Relaxed structures: In3P2Sb

The amount of Si in In3P2Sb was varied, by putting it in place of one P atom (site 1 of 3) in cells of 24 and 12 atoms. In each cell the atoms and the lattice relaxed.

In3P2Sb (C222), relaxed in r2SCAN (VASP):
{"group": "C222", "cell": {"a": 6.121, "b": 18.326, "c": 6.128}, "sites": [["In", "4k", 0.25, 0.25, 0.7145], ["In", "8l", 0.2381, 0.422, 0.2566], ["P", "2b", 0, 0.5, 0], ["P", "2d", 0, 0, 0.5], ["P", "4h", 0, 0.338, 0.5], ["Sb", "4g", 0, 0.1665, 0]]}

Si substituting for P (site 1 of 3) in In3P2Sb (C222), 12.5% Si, relaxed in r2SCAN (VASP):
24
Lattice="6.106 -0.0093 6.1464 -6.106 0.0093 6.1464 3.0669 -9.2083 0" pbc="T T T"
In 1.54 -4.642 1.742
P 3.054 -3.008 3.05
P 0.004 -6.208 3.099
P 0 -0.017 3.076
In -1.52 -4.6 4.41
In 4.586 -4.609 4.388
In 1.632 -1.426 4.541
In 1.481 -7.775 4.57
Sb -3.043 -6.163 6.135
Sb 0.003 -3.036 6.135
P -3.053 0.005 6.15
Sb 3.06 -6.13 6.165
Sb 6.113 -3.088 6.165
Si 3.053 -0.005 6.155
In -1.448 -7.776 7.731
In 4.68 -7.781 7.73
In -1.591 -1.423 7.731
In 4.493 -1.436 7.73
In 1.527 -4.567 7.889
P 3.067 -9.192 9.222
P 0.013 -6.2 9.196
P 3.063 -3 9.246
In 1.435 -7.783 10.687
In 1.586 -1.434 10.717

Si substituting for P (site 1 of 3) in In3P2Sb (C222), 12.5% Si, relaxed in PBE (VASP):
24
Lattice="6.1673 -0.0097 6.2104 -6.1673 0.0097 6.2104 3.0981 -9.2927 0" pbc="T T T"
In 1.555 -4.684 1.762
P 0.005 -6.266 3.131
P 3.083 -3.034 3.082
P 0 -0.015 3.107
In 4.633 -4.651 4.428
In -1.535 -4.642 4.453
In 1.497 -7.844 4.62
In 1.648 -1.436 4.588
Sb -3.075 -6.218 6.198
Sb 3.095 -6.185 6.231
Sb 0.006 -3.065 6.198
Sb 6.17 -3.117 6.231
P -3.084 0.005 6.213
Si 3.084 -0.005 6.22
In 4.727 -7.855 7.813
In -1.462 -7.845 7.81
In -1.607 -1.438 7.81
In 4.538 -1.447 7.813
In 1.543 -4.609 7.973
P 3.098 -9.277 9.318
P 0.015 -6.259 9.292
P 3.093 -3.027 9.342
In 1.45 -7.857 10.798
In 1.601 -1.448 10.83

Si substituting for P (site 1 of 3) in In3P2Sb (C222), 25% Si, relaxed in r2SCAN (VASP):
12
Lattice="6.0684 0.0709 0 0 0 6.2501 2.9279 -9.1227 0" pbc="T T T"
In 4.553 -7.697 1.657
In 4.443 -1.355 1.657
In 1.464 -4.561 1.785
P 6.004 -6.088 3.113
P 2.993 -2.964 3.113
P 0 0 3.116
In 4.498 -4.526 4.492
In 7.413 -7.655 4.638
In 1.583 -1.397 4.638
Sb 2.967 -6.087 6.225
Sb 6.029 -2.965 6.225
Si 3.034 0.035 6.216

Si substituting for P (site 1 of 3) in In3P2Sb (C222), 25% Si, relaxed in PBE (VASP):
12
Lattice="6.1273 0.0656 0 0 0 6.3205 2.9653 -9.2092 0" pbc="T T T"
In 4.604 -7.772 1.673
In 4.488 -1.372 1.673
In 1.483 -4.605 1.809
P 6.066 -6.151 3.151
P 3.026 -2.993 3.151
P 0 0 3.153
In 4.546 -4.572 4.541
In 7.491 -7.734 4.686
In 1.601 -1.41 4.686
Sb 2.999 -6.145 6.297
Sb 6.093 -2.999 6.297
Si 3.064 0.033 6.288
